Relaxed structures: MgZn5O6

Films of MgZn5O6 with (100) faces were cut to different thicknesses. Each has the bulk's composition, and bare surfaces. The in-plane lattice was held at the bulk's, and all atoms relaxed.

MgZn5O6 (C2/m), relaxed in r2SCAN+D4:
{"group": "C2/m", "cell": {"a": 13.076, "b": 3.005, "c": 6.002, "beta": 103.26}, "sites": [["Mg", "2d", 0, 0.5, 0.5], ["O", "4i", 0.0001, 0, 0.2547], ["O", "4i", 0.1654, 0.5, 0.5826], ["O", "4i", 0.1667, 0.5, 0.0835], ["Zn", "2b", 0, 0.5, 0], ["Zn", "4i", 0.1664, 0, 0.8334], ["Zn", "4i", 0.1675, 0, 0.3337]]}

The (100) surface of MgZn5O6 (C2/m), 6.4 Å film, relaxed in HSE06:
12
Lattice="6.0282 0 0 0 3.0163 0 0 0 17.2798" pbc="T T F"
O 1.508 0 6.512
O 4.523 0 6.5
Zn 0.005 1.508 6.538
Zn 3.012 1.508 6.538
Mg 1.508 0 8.64
Zn 4.523 0 8.64
O 0.036 1.508 8.64
O 2.981 1.508 8.64
Zn 0.005 1.508 10.741
Zn 3.012 1.508 10.741
O 1.508 0 10.768
O 4.523 0 10.78

The (100) surface of MgZn5O6 (C2/m), 6.4 Å film, relaxed in PBEsol:
12
Lattice="6.0173 0 0 0 3.0148 0 0 0 17.2798" pbc="T T F"
O 1.506 0 6.51
O 4.514 0 6.503
Zn 0.004 1.507 6.54
Zn 3.007 1.507 6.54
Mg 1.506 0 8.64
Zn 4.514 0 8.64
O 0.033 1.507 8.64
O 2.978 1.507 8.64
Zn 0.004 1.507 10.74
Zn 3.007 1.507 10.74
O 1.506 0 10.77
O 4.514 0 10.777

The (100) surface of MgZn5O6 (C2/m), 6.4 Å film, relaxed in r2SCAN:
12
Lattice="6.0197 0 0 0 3.0141 0 0 0 17.2798" pbc="T T F"
O 1.506 0 6.515
O 4.516 0 6.503
Zn 0.004 1.507 6.537
Zn 3.008 1.507 6.537
Mg 1.506 0 8.64
Zn 4.516 0 8.64
O 0.035 1.507 8.64
O 2.978 1.507 8.64
Zn 0.004 1.507 10.743
Zn 3.008 1.507 10.743
O 1.506 0 10.765
O 4.516 0 10.777

The (100) surface of MgZn5O6 (C2/m), 6.4 Å film, relaxed in r2SCAN+D4:
12
Lattice="6.0027 0 0 0 3.0049 0 0 0 17.2798" pbc="T T F"
O 1.502 0 6.517
O 4.503 0 6.502
Zn 0.004 1.502 6.537
Zn 3 1.502 6.537
Mg 1.502 0 8.64
Zn 4.503 0 8.64
O 0.035 1.502 8.64
O 2.97 1.502 8.64
Zn 0.004 1.502 10.743
Zn 3 1.502 10.743
O 1.502 0 10.763
O 4.503 0 10.778

The (100) surface of MgZn5O6 (C2/m), 12.8 Å film, relaxed in HSE06:
24
Lattice="6.0282 0 0 0 3.0163 0 0 0 23.6599" pbc="T T F"
O 1.509 0 6.509
O 4.523 0 6.488
Zn 0.007 1.508 6.535
Zn 3.011 1.508 6.535
Mg 1.508 0 8.636
Zn 4.525 0 8.618
O 0.032 1.508 8.64
O 2.985 1.508 8.639
O 1.509 0 10.75
O 4.523 0 10.76
Zn 0.001 1.508 10.776
Zn 3.018 1.508 10.763
Zn 1.511 0 12.884
Zn 4.522 0 12.897
O 0.002 1.508 12.91
O 3.016 1.508 12.9
O 1.479 0 15.02
O 4.555 0 15.021
Mg 0.004 1.508 15.024
Zn 3.015 1.508 15.042
Zn 1.504 0 17.125
Zn 4.529 0 17.125
O 0.003 1.508 17.151
O 3.017 1.508 17.172

The (100) surface of MgZn5O6 (C2/m), 12.8 Å film, relaxed in PBEsol:
24
Lattice="6.0173 0 0 0 3.0148 0 0 0 23.6599" pbc="T T F"
O 1.505 0 6.513
O 4.515 0 6.493
Zn 0.006 1.507 6.542
Zn 3.006 1.507 6.541
Mg 1.504 0 8.642
Zn 4.517 0 8.621
O 0.029 1.507 8.648
O 2.982 1.507 8.645
O 1.508 0 10.757
O 4.514 0 10.761
Zn 3.015 1.507 10.766
Zn 6.015 1.507 10.782
Zn 1.511 0 12.878
Zn 4.511 0 12.894
O 0.001 1.507 12.903
O 3.012 1.507 12.899
O 1.48 0 15.012
O 4.544 0 15.015
Mg 0.004 1.507 15.018
Zn 3.009 1.507 15.039
Zn 1.503 0 17.118
Zn 4.52 0 17.119
O 0.003 1.507 17.147
O 3.011 1.507 17.167

The (100) surface of MgZn5O6 (C2/m), 12.8 Å film, relaxed in r2SCAN:
24
Lattice="6.0197 0 0 0 3.0141 0 0 0 23.6599" pbc="T T F"
O 1.506 0 6.517
O 4.516 0 6.495
Zn 0.006 1.507 6.538
Zn 3.007 1.507 6.538
Mg 1.505 0 8.641
Zn 4.519 0 8.623
O 0.032 1.507 8.645
O 2.981 1.507 8.643
O 1.507 0 10.753
O 4.517 0 10.762
Zn 3.015 1.507 10.766
Zn 6.019 1.507 10.779
Zn 1.51 0 12.881
Zn 4.514 0 12.894
O 0.002 1.507 12.907
O 3.012 1.507 12.898
O 1.478 0 15.015
O 4.548 0 15.017
Mg 0.004 1.507 15.019
Zn 3.01 1.507 15.037
Zn 1.503 0 17.122
Zn 4.522 0 17.122
O 0.003 1.507 17.143
O 3.013 1.507 17.165

The (100) surface of MgZn5O6 (C2/m), 12.8 Å film, relaxed in r2SCAN+D4:
24
Lattice="6.0027 0 0 0 3.0049 0 0 0 23.6599" pbc="T T F"
O 1.502 0 6.526
O 4.504 0 6.503
Zn 0.006 1.502 6.546
Zn 2.999 1.502 6.546
Mg 1.501 0 8.648
Zn 4.506 0 8.632
O 0.032 1.502 8.652
O 2.972 1.502 8.651
O 1.503 0 10.754
O 4.504 0 10.764
Zn 0 1.502 10.782
Zn 3.006 1.502 10.767
Zn 1.505 0 12.878
Zn 4.501 0 12.892
O 0.002 1.502 12.906
O 3.004 1.502 12.895
O 1.473 0 15.008
O 4.535 0 15.009
Mg 0.004 1.502 15.012
Zn 3.002 1.502 15.028
Zn 1.499 0 17.114
Zn 4.509 0 17.114
O 0.003 1.502 17.134
O 3.004 1.502 17.157

The (100) surface of MgZn5O6 (C2/m), 19.1 Å film, relaxed in HSE06:
36
Lattice="6.0282 0 0 0 3.0163 0 0 0 30.04" pbc="T T F"
O 1.509 0 6.503
O 4.523 0 6.482
Zn 0.007 1.508 6.529
Zn 3.011 1.508 6.529
Mg 1.508 0 8.63
Zn 4.525 0 8.613
O 0.033 1.508 8.634
O 2.985 1.508 8.634
O 1.509 0 10.744
O 4.524 0 10.754
Zn 0.001 1.508 10.77
Zn 3.018 1.508 10.757
Zn 1.509 0 12.88
Zn 4.524 0 12.893
O 0.002 1.508 12.906
O 3.017 1.508 12.89
O 1.482 0 15.019
O 4.552 0 15.021
Mg 0.003 1.508 15.02
Zn 3.017 1.508 15.02
Zn 1.51 0 17.147
O 0.003 1.508 17.134
Zn 4.525 0 17.16
O 3.017 1.508 17.15
O 1.51 0 19.286
O 4.525 0 19.296
Zn 0.005 1.508 19.27
Zn 3.016 1.508 19.283
Zn 1.509 0 21.427
Mg 4.526 0 21.41
O 3.049 1.508 21.406
O 6.001 1.508 21.406
O 4.525 0 23.537
Zn 3.023 1.508 23.511
Zn 6.027 1.508 23.511
O 1.511 0 23.558

The (100) surface of MgZn5O6 (C2/m), 19.1 Å film, relaxed in PBEsol:
36
Lattice="6.0173 0 0 0 3.0148 0 0 0 30.04" pbc="T T F"
O 1.506 0 6.513
O 4.514 0 6.493
Zn 0.006 1.507 6.542
Zn 3.006 1.507 6.542
Mg 1.504 0 8.642
Zn 4.517 0 8.62
O 0.029 1.507 8.647
O 2.982 1.507 8.645
O 1.506 0 10.757
O 4.515 0 10.761
Zn 3.016 1.507 10.765
Zn 6.015 1.507 10.782
Zn 1.509 0 12.879
Zn 4.513 0 12.895
O 0.001 1.507 12.905
O 3.012 1.507 12.892
O 1.483 0 15.017
O 4.54 0 15.023
Mg 0.003 1.507 15.02
Zn 3.012 1.507 15.02
Zn 1.51 0 17.145
O 0.005 1.507 17.135
O 3.011 1.507 17.148
Zn 4.514 0 17.161
O 1.508 0 19.279
O 4.517 0 19.283
Zn 0.008 1.507 19.258
Zn 3.007 1.507 19.275
Zn 1.506 0 21.42
Mg 4.519 0 21.398
O 3.041 1.507 21.395
O 5.994 1.507 21.393
O 1.509 0 23.547
O 4.518 0 23.527
Zn 0 1.507 23.498
Zn 3.017 1.507 23.498

The (100) surface of MgZn5O6 (C2/m), 19.1 Å film, relaxed in r2SCAN:
36
Lattice="6.0197 0 0 0 3.0141 0 0 0 30.04" pbc="T T F"
O 1.507 0 6.515
O 4.516 0 6.494
Zn 0.006 1.507 6.536
Zn 3.007 1.507 6.536
Mg 1.505 0 8.64
Zn 4.519 0 8.622
O 0.032 1.507 8.643
O 2.981 1.507 8.642
O 1.507 0 10.752
O 4.517 0 10.761
Zn -0.001 1.507 10.778
Zn 3.015 1.507 10.763
Zn 1.508 0 12.881
Zn 4.516 0 12.895
O 0.002 1.507 12.908
O 3.013 1.507 12.893
O 1.481 0 15.019
O 4.545 0 15.021
Mg 0.003 1.507 15.02
Zn 3.013 1.507 15.02
Zn 1.509 0 17.145
O 0.004 1.507 17.132
O 3.013 1.507 17.147
Zn 4.517 0 17.159
O 1.508 0 19.279
O 4.519 0 19.288
Zn 0.006 1.507 19.262
Zn 3.01 1.507 19.277
Zn 1.507 0 21.418
Mg 4.52 0 21.4
O 3.044 1.507 21.398
O 5.994 1.507 21.397
O 1.509 0 23.546
O 4.519 0 23.525
Zn 0 1.507 23.504
Zn 3.018 1.507 23.504

The (100) surface of MgZn5O6 (C2/m), 19.1 Å film, relaxed in r2SCAN+D4:
36
Lattice="6.0027 0 0 0 3.0049 0 0 0 30.04" pbc="T T F"
O 1.502 0 6.535
O 4.504 0 6.511
Zn 0.006 1.502 6.554
Zn 2.999 1.502 6.554
Zn 4.506 0 8.64
Mg 1.501 0 8.656
O 0.032 1.502 8.66
O 2.972 1.502 8.659
O 1.502 0 10.762
O 4.505 0 10.773
Zn 0 1.502 10.79
Zn 3.007 1.502 10.774
Zn 1.504 0 12.886
Zn 4.503 0 12.902
O 0.002 1.502 12.915
O 3.004 1.502 12.899
O 1.475 0 15.019
O 4.533 0 15.021
Mg 0.003 1.502 15.02
Zn 3.004 1.502 15.02
Zn 1.505 0 17.138
O 0.003 1.502 17.125
O 3.005 1.502 17.141
Zn 4.505 0 17.154
O 1.504 0 19.267
O 4.506 0 19.278
Zn 0.006 1.502 19.25
Zn 3.002 1.502 19.266
Zn 1.502 0 21.4
Mg 4.508 0 21.384
O 3.036 1.502 21.381
O 5.976 1.502 21.38
O 1.505 0 23.529
O 4.506 0 23.505
Zn 0 1.502 23.486
Zn 3.009 1.502 23.486
